Relaxed structures: InGaTe2

In InGaTe2, every In atom was replaced by Li, Cu or Ag. Each began in the structure of InGaTe2, and the atoms and the lattice relaxed within its symmetry.

InGaTe2 (R-3m), relaxed in r2SCAN+D4 (our DFT code):
{"group": "R-3m", "cell": {"a": 4.257, "c": 20.874}, "sites": [["Ga", "3a", 0, 0, 0], ["In", "3b", 0, 0, 0.5], ["Te", "6c", 0, 0, 0.2532]]}

InGaTe2 (R-3m), relaxed in MS1 (VASP):
{"group": "R-3m", "cell": {"a": 4.255, "c": 20.822}, "sites": [["Ga", "3a", 0, 0, 0], ["In", "3b", 0, 0, 0.5], ["Te", "6c", 0, 0, 0.2536]]}

InGaTe2 (R-3m), relaxed in HSE06 (our DFT code):
{"group": "R-3m", "cell": {"a": 4.289, "c": 20.896}, "sites": [["Ga", "3a", 0, 0, 0], ["In", "3b", 0, 0, 0.5], ["Te", "6c", 0, 0, 0.2514]]}

LiGaTe2 (R-3m), relaxed in r2SCAN (our DFT code):
{"group": "R-3m", "cell": {"a": 4.039, "c": 21.116}, "sites": [["Ga", "3a", 0, 0, 0], ["Li", "3b", 0, 0, 0.5], ["Te", "6c", 0, 0, 0.2566]]}

LiGaTe2 (R-3m), relaxed in LDA (GPAW):
{"group": "R-3m", "cell": {"a": 3.934, "c": 20.651}, "sites": [["Ga", "3a", 0, 0, 0], ["Li", "3b", 0, 0, 0.5], ["Te", "6c", 0, 0, 0.2546]]}

LiGaTe2 (R-3m), relaxed in r2SCAN+D4 (our DFT code):
{"group": "R-3m", "cell": {"a": 4.019, "c": 20.92}, "sites": [["Ga", "3a", 0, 0, 0], ["Li", "3b", 0, 0, 0.5], ["Te", "6c", 0, 0, 0.2559]]}

LiGaTe2 (R-3m), relaxed in MS1 (VASP):
{"group": "R-3m", "cell": {"a": 3.996, "c": 21.08}, "sites": [["Ga", "3a", 0, 0, 0], ["Li", "3b", 0, 0, 0.5], ["Te", "6c", 0, 0, 0.256]]}

LiGaTe2 (R-3m), relaxed in HSE06 (our DFT code):
{"group": "R-3m", "cell": {"a": 4.023, "c": 20.984}, "sites": [["Ga", "3a", 0, 0, 0], ["Li", "3b", 0, 0, 0.5], ["Te", "6c", 0, 0, 0.2567]]}

CuGaTe2 (R-3m), relaxed in r2SCAN (our DFT code):
{"group": "R-3m", "cell": {"a": 4.007, "c": 19.489}, "sites": [["Cu", "3b", 0, 0, 0.5], ["Ga", "3a", 0, 0, 0], ["Te", "6c", 0, 0, 0.2451]]}

CuGaTe2 (R-3m), relaxed in LDA (GPAW):
{"group": "R-3m", "cell": {"a": 3.915, "c": 19.097}, "sites": [["Cu", "3b", 0, 0, 0.5], ["Ga", "3a", 0, 0, 0], ["Te", "6c", 0, 0, 0.2435]]}

CuGaTe2 (R-3m), relaxed in r2SCAN+D4 (our DFT code):
{"group": "R-3m", "cell": {"a": 3.986, "c": 19.385}, "sites": [["Cu", "3b", 0, 0, 0.5], ["Ga", "3a", 0, 0, 0], ["Te", "6c", 0, 0, 0.2451]]}

CuGaTe2 (R-3m), relaxed in HSE06 (our DFT code):
{"group": "R-3m", "cell": {"a": 3.997, "c": 19.559}, "sites": [["Cu", "3b", 0, 0, 0.5], ["Ga", "3a", 0, 0, 0], ["Te", "6c", 0, 0, 0.247]]}

AgGaTe2 (R-3m), relaxed in r2SCAN (our DFT code):
{"group": "R-3m", "cell": {"a": 4.101, "c": 20.427}, "sites": [["Ag", "3b", 0, 0, 0.5], ["Ga", "3a", 0, 0, 0], ["Te", "6c", 0, 0, 0.2534]]}

AgGaTe2 (R-3m), relaxed in LDA (GPAW):
{"group": "R-3m", "cell": {"a": 4.034, "c": 19.625}, "sites": [["Ag", "3b", 0, 0, 0.5], ["Ga", "3a", 0, 0, 0], ["Te", "6c", 0, 0, 0.2503]]}

AgGaTe2 (R-3m), relaxed in r2SCAN+D4 (our DFT code):
{"group": "R-3m", "cell": {"a": 4.08, "c": 20.3}, "sites": [["Ag", "3b", 0, 0, 0.5], ["Ga", "3a", 0, 0, 0], ["Te", "6c", 0, 0, 0.2533]]}

AgGaTe2 (R-3m), relaxed in HSE06 (our DFT code):
{"group": "R-3m", "cell": {"a": 4.08, "c": 20.574}, "sites": [["Ag", "3b", 0, 0, 0.5], ["Ga", "3a", 0, 0, 0], ["Te", "6c", 0, 0, 0.2545]]}

AgGaTe2 (R-3m), held on the lattice of InGaTe2, relaxed in r2SCAN (our DFT code):
{"group": "R-3m", "cell": {"a": 4.282, "c": 20.977}, "sites": [["Ag", "3b", 0, 0, 0.5], ["Ga", "3a", 0, 0, 0], ["Te", "6c", 0, 0, 0.2539]]}

AgGaTe2 (R-3m), held on the lattice of InGaTe2, relaxed in PBEsol (our DFT code):
{"group": "R-3m", "cell": {"a": 4.226, "c": 20.778}, "sites": [["Ag", "3b", 0, 0, 0.5], ["Ga", "3a", 0, 0, 0], ["Te", "6c", 0, 0, 0.2502]]}

AgGaTe2 (R-3m), held on the lattice of InGaTe2, relaxed in LDA (GPAW):
{"group": "R-3m", "cell": {"a": 4.18, "c": 20.536}, "sites": [["Ag", "3b", 0, 0, 0.5], ["Ga", "3a", 0, 0, 0], ["Te", "6c", 0, 0, 0.2493]]}

AgGaTe2 (R-3m), held on the lattice of InGaTe2, relaxed in r2SCAN+D4 (our DFT code):
{"group": "R-3m", "cell": {"a": 4.257, "c": 20.873}, "sites": [["Ag", "3b", 0, 0, 0.5], ["Ga", "3a", 0, 0, 0], ["Te", "6c", 0, 0, 0.2537]]}

AgGaTe2 (R-3m), held on the lattice of InGaTe2, relaxed in HSE06 (our DFT code):
{"group": "R-3m", "cell": {"a": 4.289, "c": 20.896}, "sites": [["Ag", "3b", 0, 0, 0.5], ["Ga", "3a", 0, 0, 0], ["Te", "6c", 0, 0, 0.2554]]}
